Monoclinic Sn3Ge5Se8 from first principles

Sn3Ge5Se8 was derived from SnSe (Pnma) by replacing 62.5% of the Sn by Ge in an ordered pattern.

How was it computed?
VASP relaxed the cell in r2SCAN+rVV10, with PBE PAW potentials (Ge_d, Se, Sn_d), a 500 eV cutoff, Gaussian smearing of 0.02 eV. That geometry also served for G0W0@HSE06 (VASP).

Computing times, on virtual CPUs of a shared Intel Xeon server
Method | k-points | One run
r2SCAN+rVV10 (VASP) | 4×4×2 | not given
r2SCAN+rVV10 (VASP, second run) | 4×4×2 | not given
TASK (GPAW) | 4×4×2 | not given
HSE06 (PySCF) | 2×2×1 | 26 min on 1 CPU
PBE0 (PySCF) | 2×2×1 | 29 min on 1 CPU
G0W0@HSE06 (VASP) | 2×2×1 | not given
evGW0@PBEsol (VASP) | 2×2×1 | not given
One run is the wall time to compute the 16-atom cell from scratch, at fixed geometry with those k-points, plus any analysis of its bands, orbitals and charges, which differs between methods.

The G0W0@HSE06 k-mesh misses a band edge, which was reached by a step of 0.19 eV along the r2SCAN+rVV10 bands.

What does the calculation predict?
Method | Band gap (eV) | Formation energy (eV/atom) | Volume per atom (Å³) | Harmonic-mean hole mass (m_e)
r2SCAN+rVV10 | 1.01 | −0.304 | 24.99 | 0.43
G0W0@HSE06 | 1.32 | n/a | n/a | n/a

In r2SCAN+rVV10 the gap is indirect; the valence edge is mainly Se p; the conduction edge is mainly Ge p and Sn p. The self-consistent evGW0@PBEsol in the program VASP gives a band gap of 1.15 eV. PBE0 typically makes a semiconductor's gap 0.5 eV too wide. The hybrid PBE0 in the program PySCF disagrees on the band gap, giving 2.03 eV. Rev-vdW-DF2 in the program Quantum ESPRESSO disagrees on the band gap, giving 0.62 eV.

What is known of its stability?
Its r2SCAN+rVV10 energy of mixing from SnSe and GeSe in the Pnma structure is +7 meV/atom.

Where are the atoms?
data_Sn3Ge5Se8
_symmetry_space_group_name_H-M 'Cm'
_symmetry_Int_Tables_number 8
_cell_length_a 9.078
_cell_length_b 7.851
_cell_length_c 11.22
_cell_angle_alpha 90
_cell_angle_beta 90.15
_cell_angle_gamma 90
loop_
_atom_site_label
_atom_site_fract_x
_atom_site_fract_y
_atom_site_fract_z
Se1 0.8707 0 0.3586
Se2 0.3684 0 0.3587
Se3 0.3731 0.2583 0.6517
Se4 0.1328 0.2496 0.1539
Se5 0.1307 0 0.8523
Se6 0.631 0 0.8553
Sn1 0.9248 0 0.1158
Sn2 0.4273 0 0.1136
Ge1 0.3151 0.2513 0.8721
Ge2 0.1849 0.2502 0.376
Ge3 0.0603 0 0.6301
Sn3 0.5751 0 0.6083